Crystal record: AgNiZn (P-62m)

This crystal was derived from LaNiZn (P-62m) by replacing La by Ag.

Structure relaxed by PBEsol in the program VASP. Relaxed separately: the machine-learned potential SevenNet-0 and r2SCAN (VASP).

Computing times, on virtual CPUs of a shared server
Method | k-points | One run
PBEsol (VASP) | 6×6×9 | 40 s on 4 CPUs
r2SCAN (VASP) | 6×6×9 | 3.4 min on 4 CPUs
SevenNet-0 | n/a | under 1 s on 1 CPU
One run is the wall time to compute the 9-atom cell from scratch, at fixed geometry with those k-points, plus any analysis of its bands, orbitals and charges, which differs between methods.

A machine-learned potential finds that this structure, once disturbed, distorts and gains at least 15 meV per atom. The density of states is a broadened average over interpolated bands, and can be 20% or more from the value at the Fermi level itself. The properties listed below are for a state with no moment on Ni.

{"space_group": "P-62m (No. 189)", "abc_angstrom": [6.154, 6.154, 3.819], "angles": [90, 90, 120], "sites": [["Ni", "1b", 0, 0, 0.5], ["Ni", "2c", 0.3333, 0.6667, 0], ["Zn", "3f", 0, 0.2467, 0], ["Ag", "3g", 0, 0.5707, 0.5]]}

Property | PBEsol | SevenNet-0 | r2SCAN
Formation energy (eV/atom) | 0.097 | 0.023 | 0.126
Volume per atom (Å³) | 13.91 | 14.48 | 14.20
Bulk modulus (GPa) | n/a | 114 | n/a
Density of states at E_F (states/eV per atom) | 0.43 | n/a | 0.41

It has no band gap in PBEsol.

At 0 K, SevenNet-0 finds it unstable, with imaginary vibration in a supercell of 72 atoms (down to 27i cm⁻¹). In PBEsol it is unstable against its elements.